Crystal record: CaPt2Al (P4/mmm)

This crystal was built from MgPt2Al (P4/mmm) by replacing Mg by Ca.

Method
The geometry is from r2SCAN (VASP, 450 eV cutoff) under symmetry constraints. Single-point runs followed with the hybrid HSE06 (VASP). Values from PBEsol (VASP) follow a separate relaxation.

Computing times, on virtual CPUs of a shared Intel Xeon server
Method | k-points | One run
r2SCAN (VASP) | 14×14×6 | not given
PBEsol (VASP) | 14×14×6 | not given
rSCAN (GPAW) | 14×14×6 | 5.2 min on 2 CPUs
MS-PBEl (VASP) | 14×14×6 | not given
HSE06 (VASP) | 12×12×6 | not given
RPA@r2SCAN (VASP) | n/a | not given
One run is the wall time to compute the 4-atom cell from scratch, at fixed geometry with those k-points, plus any analysis of its bands, orbitals and charges, which differs between methods. HSE06 (VASP) takes its exact exchange from every second k-point along each axis. The RPA's time for a cell covers about twenty starts of its program, on the primitive cell and several k-meshes, which count as one run.

HSE06 tends to make a metal's bands too wide and its moments too large, so a GGA is often nearer to measurement. The density of states is a broadened average over interpolated bands, and can be 20% or more from the value at the Fermi level itself.

Structure
{"space_group": "P4/mmm (No. 123)", "abc_angstrom": [3.024, 3.024, 7.452], "angles": [90, 90, 90], "sites": [["Ca", "1a", 0, 0, 0], ["Al", "1b", 0, 0, 0.5], ["Pt", "2h", 0.5, 0.5, 0.298]]}

Properties
Formation energy (eV/atom): r2SCAN gives −0.983, PBEsol gives −0.905
Volume per atom (Å³): r2SCAN gives 17.04, PBEsol gives 16.75
Bulk modulus (GPa): r2SCAN gives 126, PBEsol gives 126
Density of states at E_F (states/eV per atom): r2SCAN gives 0.38, HSE06 gives 0.30, PBEsol gives 0.40
Shear modulus (GPa): r2SCAN gives 49, PBEsol gives 50
Debye temperature from elasticity (K): r2SCAN gives 273, PBEsol gives 274

It has no band gap in r2SCAN, and the states at the Fermi level are mainly Pt d and Pt p. It has none in HSE06 either. The machine-learned potential SevenNet-l3i5 disagrees on the shear modulus, giving 22 GPa.

Stability
At 0 K, PBEsol finds no imaginary vibration at the zone centre, though the machine-learned potential SevenNet-l3i5 finds it unstable, with imaginary vibration in a supercell of 64 atoms (down to 33i cm⁻¹). The RPA's numerical error is about 5 meV per atom in a crystal with a clear gap and 15 in one without, or at times three times that, so it doesn't resolve smaller differences. In RPA@r2SCAN (VASP), at the r2SCAN geometry, this crystal's formation energy from the elements is −0.899 eV/atom.